Relaxed structures: TiTa4Cr5

In TiTa4Cr5, every Cr atom was replaced by Fe or Co. Each began in the structure of TiTa4Cr5, and the atoms and the lattice relaxed within its symmetry.

TiTa4Cr5 (P4/mmm), relaxed in PBEsol:
{"group": "P4/mmm", "cell": {"a": 3.053, "c": 15.226}, "sites": [["Cr", "1d", 0.5, 0.5, 0.5], ["Cr", "2h", 0.5, 0.5, 0.0981], ["Cr", "2h", 0.5, 0.5, 0.2982], ["Ta", "2g", 0, 0, 0.1974], ["Ta", "2g", 0, 0, 0.3992], ["Ti", "1a", 0, 0, 0]]}
